Relaxed structures: Hf3ZrN4

One point defect at a time was put into Hf3ZrN4: Hf-on-Zr antisite; Hf vacancy. The perfect cell has 32 atoms. Its lattice was held, and the atoms relaxed.

A neutral Hf-on-Zr antisite in Hf3ZrN4 (Pm-3m), 32-atom cell, relaxed in PBEsol:
{"group": "Im-3m", "cell": {"a": 9.028}, "sites": [["Hf", "2a", 0, 0, 0], ["Hf", "24h", 0, 0.2508, 0.2508], ["N", "8c", 0.25, 0.25, 0.25], ["N", "12d", 0, 0.25, 0.5], ["N", "12e", 0, 0, 0.2467], ["Zr", "6b", 0, 0, 0.5]]}

A neutral Hf vacancy in Hf3ZrN4 (Pm-3m), 32-atom cell, relaxed in PBEsol:
{"group": "I4/mmm", "cell": {"a": 9.028, "c": 9.028}, "sites": [["Hf", "2b", 0, 0, 0.5], ["Hf", "4c", 0, 0.5, 0], ["Hf", "16n", 0, 0.2461, 0.2457], ["N", "4d", 0, 0.5, 0.25], ["N", "4e", 0, 0, 0.2559], ["N", "8f", 0.25, 0.25, 0.25], ["N", "8i", 0, 0.2569, 0], ["N", "8j", 0, 0.25, 0.5], ["Zr", "8h", 0.2465, 0.2465, 0]]}
